Relaxed structures: PdCu7

In PdCu7, every Cu atom was replaced by Mn, Ag or Au. Each began in the structure of PdCu7, and the atoms and the lattice relaxed within its symmetry.

PdCu7 (Fm-3m), relaxed in LDA (VASP):
{"group": "Fm-3m", "cell": {"a": 7.153}, "sites": [["Cu", "4b", 0, 0, 0.5], ["Cu", "24d", 0, 0.25, 0.25], ["Pd", "4a", 0, 0, 0]]}

PdCu7 (Fm-3m), relaxed in MS-PBEl (VASP):
{"group": "Fm-3m", "cell": {"a": 7.248}, "sites": [["Cu", "4b", 0, 0, 0.5], ["Cu", "24d", 0, 0.25, 0.25], ["Pd", "4a", 0, 0, 0]]}

PdCu7 (Fm-3m), relaxed in HISS (our DFT code):
{"group": "Fm-3m", "cell": {"a": 7.349}, "sites": [["Cu", "4b", 0, 0, 0.5], ["Cu", "24d", 0, 0.25, 0.25], ["Pd", "4a", 0, 0, 0]]}

PdMn7 (Fm-3m), spin-polarized, relaxed in LDA (VASP) (doubtful):
{"group": "Fm-3m", "cell": {"a": 6.978}, "sites": [["Mn", "4b", 0, 0, 0.5], ["Mn", "24d", 0, 0.25, 0.25], ["Pd", "4a", 0, 0, 0]]}

PdMn7 (Fm-3m), spin-polarized, relaxed in MS-PBEl (VASP) (doubtful):
{"group": "Fm-3m", "cell": {"a": 7.878}, "sites": [["Mn", "4b", 0, 0, 0.5], ["Mn", "24d", 0, 0.25, 0.25], ["Pd", "4a", 0, 0, 0]]}

PdMn7 (Fm-3m), spin-polarized, relaxed in HSE06 (our DFT code) (doubtful):
{"group": "Fm-3m", "cell": {"a": 8.183}, "sites": [["Mn", "4b", 0, 0, 0.5], ["Mn", "24d", 0, 0.25, 0.25], ["Pd", "4a", 0, 0, 0]]}

PdMn7 (Fm-3m), spin-polarized, relaxed in HISS (our DFT code) (doubtful):
{"group": "Fm-3m", "cell": {"a": 8.323}, "sites": [["Mn", "4b", 0, 0, 0.5], ["Mn", "24d", 0, 0.25, 0.25], ["Pd", "4a", 0, 0, 0]]}

PdAg7 (Fm-3m), relaxed in LDA (VASP):
{"group": "Fm-3m", "cell": {"a": 7.958}, "sites": [["Ag", "4b", 0, 0, 0.5], ["Ag", "24d", 0, 0.25, 0.25], ["Pd", "4a", 0, 0, 0]]}

PdAg7 (Fm-3m), relaxed in MS-PBEl (VASP):
{"group": "Fm-3m", "cell": {"a": 8.128}, "sites": [["Ag", "4b", 0, 0, 0.5], ["Ag", "24d", 0, 0.25, 0.25], ["Pd", "4a", 0, 0, 0]]}

PdAg7 (Fm-3m), relaxed in HISS (our DFT code):
{"group": "Fm-3m", "cell": {"a": 8.214}, "sites": [["Ag", "4b", 0, 0, 0.5], ["Ag", "24d", 0, 0.25, 0.25], ["Pd", "4a", 0, 0, 0]]}

PdAu7 (Fm-3m), relaxed in LDA (VASP):
{"group": "Fm-3m", "cell": {"a": 8.05}, "sites": [["Au", "4b", 0, 0, 0.5], ["Au", "24d", 0, 0.25, 0.25], ["Pd", "4a", 0, 0, 0]]}

PdAu7 (Fm-3m), relaxed in MS-PBEl (VASP):
{"group": "Fm-3m", "cell": {"a": 8.114}, "sites": [["Au", "4b", 0, 0, 0.5], ["Au", "24d", 0, 0.25, 0.25], ["Pd", "4a", 0, 0, 0]]}

PdAu7 (Fm-3m), relaxed in HISS (our DFT code):
{"group": "Fm-3m", "cell": {"a": 8.188}, "sites": [["Au", "4b", 0, 0, 0.5], ["Au", "24d", 0, 0.25, 0.25], ["Pd", "4a", 0, 0, 0]]}
